Relaxed structures: Mg2SnGeO4

In Mg2SnGeO4, every Sn atom was replaced by Cu or Pb. Each began in the structure of Mg2SnGeO4, and the atoms and the lattice relaxed within its symmetry.

Mg2SnGeO4 (Cm), unstable to distortion according to a learned potential, relaxed in rev-vdW-DF2 (VASP):
{"group": "Cm", "cell": {"a": 4.56, "b": 4.384, "c": 10.183, "beta": 92.74}, "sites": [["Ge", "2a", 0.4946, 0.5, 0.4627], ["Mg", "2a", 0.0007, 0.5, 0.2386], ["Mg", "2a", 0.4838, 0.5, 0.0402], ["O", "2a", 0.0255, 0, 0.2502], ["O", "2a", 0.0801, 0.5, 0.4297], ["O", "2a", 0.4873, 0.5, 0.846], ["O", "2a", 0.4984, 0, 0.0415], ["Sn", "2a", 0.4295, 0, 0.7742]]}

Mg2SnGeO4 (Cm), unstable to distortion according to a learned potential, relaxed in LDA (CP2K):
{"group": "Cm", "cell": {"a": 4.467, "b": 4.207, "c": 10.308, "beta": 92.91}, "sites": [["Ge", "2a", 0.0054, 0, 0.4644], ["Mg", "2a", 0.0128, 0.5, 0.2452], ["Mg", "2a", 0.4895, 0.5, 0.0322], ["O", "2a", 0.0019, 0.5, 0.0545], ["O", "2a", 0.0334, 0, 0.2692], ["O", "2a", 0.0874, 0.5, 0.4365], ["O", "2a", 0.4857, 0.5, 0.8375], ["Sn", "2a", 0.384, 0, 0.7435]]}

Mg2CuGeO4 (Cm), relaxed in LDA (CP2K):
{"group": "Cm", "cell": {"a": 4.22, "b": 4.125, "c": 9.438, "beta": 102.35}, "sites": [["Cu", "2a", 0.3261, 0, 0.7683], ["Ge", "2a", 0.1418, 0, 0.5027], ["Mg", "2a", 0.0536, 0.5, 0.2494], ["Mg", "2a", 0.4383, 0.5, 0.0039], ["O", "2a", 0.0696, 0, 0.2742], ["O", "2a", 0.1855, 0.5, 0.4681], ["O", "2a", 0.3333, 0.5, 0.7849], ["O", "2a", 0.4518, 0, 0.0316]]}
